Relaxed structures: PtTe

In PtTe, one Te atom in 14 was replaced by Br, Sb or Bi. All runs used one cell of 28 atoms, in which the atoms and the lattice relaxed.

Br substituting for Te in PtTe (R-3m), 1 in 14, relaxed in r2SCAN+D3(BJ) (VASP):
{"group": "R3", "cell": {"a": 10.459, "c": 20.166}, "sites": [["Br", "3a", 0, 0, 0.1851], ["Pt", "3a", 0, 0, 0.6558], ["Pt", "3a", 0, 0, 0.915], ["Pt", "9b", 0.0479, 0.2382, 0.5816], ["Pt", "9b", 0.0483, 0.2409, 0.3231], ["Pt", "9b", 0.1398, 0.7112, 0.6551], ["Pt", "9b", 0.1427, 0.7146, 0.9172], ["Te", "3a", 0, 0, 0.3817], ["Te", "9b", 0.0422, 0.2353, 0.05], ["Te", "9b", 0.0486, 0.2387, 0.8542], ["Te", "9b", 0.1423, 0.7148, 0.1881], ["Te", "9b", 0.1442, 0.7147, 0.3847]]}

Br substituting for Te in PtTe (R-3m), 1 in 14, relaxed in rev-vdW-DF2 (VASP):
{"group": "R3", "cell": {"a": 10.533, "c": 20.184}, "sites": [["Br", "3a", 0, 0, 0.4703], ["Pt", "3a", 0, 0, 0.2013], ["Pt", "3a", 0, 0, 0.9412], ["Pt", "9b", 0.0482, 0.2408, 0.6083], ["Pt", "9b", 0.0482, 0.2382, 0.8679], ["Pt", "9b", 0.1395, 0.7108, 0.9405], ["Pt", "9b", 0.1432, 0.7144, 0.2031], ["Te", "3a", 0, 0, 0.6681], ["Te", "9b", 0.042, 0.2352, 0.3363], ["Te", "9b", 0.0484, 0.2386, 0.1395], ["Te", "9b", 0.1426, 0.7152, 0.4733], ["Te", "9b", 0.1442, 0.7148, 0.671]]}

Sb substituting for Te in PtTe (R-3m), 1 in 14, relaxed in r2SCAN+D3(BJ) (VASP):
{"group": "R3", "cell": {"a": 10.473, "c": 20.072}, "sites": [["Pt", "3a", 0, 0, 0.2022], ["Pt", "3a", 0, 0, 0.9412], ["Pt", "9b", 0.0461, 0.2385, 0.6075], ["Pt", "9b", 0.0496, 0.2385, 0.8674], ["Pt", "9b", 0.1416, 0.7129, 0.2009], ["Pt", "9b", 0.1447, 0.7163, 0.9428], ["Sb", "3a", 0, 0, 0.4727], ["Te", "3a", 0, 0, 0.6674], ["Te", "9b", 0.0486, 0.2368, 0.3379], ["Te", "9b", 0.0488, 0.2388, 0.1403], ["Te", "9b", 0.1436, 0.715, 0.6696], ["Te", "9b", 0.1439, 0.7164, 0.4724]]}

Sb substituting for Te in PtTe (R-3m), 1 in 14, relaxed in rev-vdW-DF2 (VASP):
{"group": "R3", "cell": {"a": 10.552, "c": 20.103}, "sites": [["Pt", "3a", 0, 0, 0.226], ["Pt", "3a", 0, 0, 0.4878], ["Pt", "9b", 0.0465, 0.8082, 0.8938], ["Pt", "9b", 0.0498, 0.8115, 0.153], ["Pt", "9b", 0.1413, 0.4284, 0.4882], ["Pt", "9b", 0.1441, 0.4283, 0.2273], ["Sb", "3a", 0, 0, 0.9559], ["Te", "3a", 0, 0, 0.7603], ["Te", "9b", 0.0482, 0.8101, 0.4252], ["Te", "9b", 0.0495, 0.8103, 0.6232], ["Te", "9b", 0.1434, 0.4279, 0.9554], ["Te", "9b", 0.145, 0.4296, 0.7571]]}

Bi substituting for Te in PtTe (R-3m), 1 in 14, relaxed in r2SCAN+D3(BJ) (VASP):
{"group": "R3", "cell": {"a": 10.489, "c": 20.164}, "sites": [["Bi", "3a", 0, 0, 0.5327], ["Pt", "3a", 0, 0, 0.0589], ["Pt", "3a", 0, 0, 0.7973], ["Pt", "9b", 0.0472, 0.8061, 0.4643], ["Pt", "9b", 0.0515, 0.813, 0.7236], ["Pt", "9b", 0.1419, 0.4278, 0.0595], ["Pt", "9b", 0.1443, 0.4285, 0.7991], ["Te", "3a", 0, 0, 0.3337], ["Te", "9b", 0.0476, 0.8102, 0.9972], ["Te", "9b", 0.0495, 0.81, 0.1935], ["Te", "9b", 0.1435, 0.428, 0.5257], ["Te", "9b", 0.1448, 0.4283, 0.3296]]}

Bi substituting for Te in PtTe (R-3m), 1 in 14, relaxed in rev-vdW-DF2 (VASP):
{"group": "R3", "cell": {"a": 10.567, "c": 20.206}, "sites": [["Bi", "3a", 0, 0, 0.182], ["Pt", "3a", 0, 0, 0.6549], ["Pt", "3a", 0, 0, 0.9174], ["Pt", "9b", 0.0475, 0.2385, 0.321], ["Pt", "9b", 0.0487, 0.2382, 0.5823], ["Pt", "9b", 0.1393, 0.7141, 0.9172], ["Pt", "9b", 0.1466, 0.7185, 0.6568], ["Te", "3a", 0, 0, 0.3815], ["Te", "9b", 0.0488, 0.2385, 0.8548], ["Te", "9b", 0.0503, 0.2389, 0.0516], ["Te", "9b", 0.1431, 0.7157, 0.1871], ["Te", "9b", 0.1435, 0.7142, 0.3841]]}
